Relaxed structures: Na2PtO2

Biaxial strain was applied to Na2PtO2 in the (001) plane. Positive strain is tensile. The atoms and the rest of the lattice relaxed, so that the only stress is the imposed one.

Na2PtO2 (Immm), -2.4% biaxial strain in the (001) plane, relaxed in PBE (VASP):
{"group": "Immm", "cell": {"a": 3.098, "b": 4.531, "c": 9.765}, "sites": [["Na", "4i", 0, 0, 0.3248], ["O", "4j", 0, 0.5, 0.3611], ["Pt", "2a", 0, 0, 0]]}

Na2PtO2 (Immm), -1.2% biaxial strain in the (001) plane, relaxed in PBE (VASP):
{"group": "Immm", "cell": {"a": 3.136, "b": 4.587, "c": 9.669}, "sites": [["Na", "4i", 0, 0, 0.3247], ["O", "4j", 0, 0.5, 0.3613], ["Pt", "2a", 0, 0, 0]]}

Na2PtO2 (Immm), +1.2% biaxial strain in the (001) plane, relaxed in PBE (VASP):
{"group": "Immm", "cell": {"a": 3.213, "b": 4.698, "c": 9.504}, "sites": [["Na", "4i", 0, 0, 0.3243], ["O", "4j", 0, 0.5, 0.3618], ["Pt", "2a", 0, 0, 0]]}

Na2PtO2 (Immm), +2.4% biaxial strain in the (001) plane, relaxed in PBE (VASP):
{"group": "Immm", "cell": {"a": 3.251, "b": 4.754, "c": 9.435}, "sites": [["Na", "4i", 0, 0, 0.3241], ["O", "4j", 0, 0.5, 0.362], ["Pt", "2a", 0, 0, 0]]}

Na2PtO2 (Immm), +2.4% biaxial strain in the (001) plane, other dimensions held, relaxed in PBE (VASP):
{"group": "Immm", "cell": {"a": 3.251, "b": 4.754, "c": 9.583}, "sites": [["Na", "4i", 0, 0, 0.323], ["O", "4j", 0, 0.5, 0.3636], ["Pt", "2a", 0, 0, 0]]}
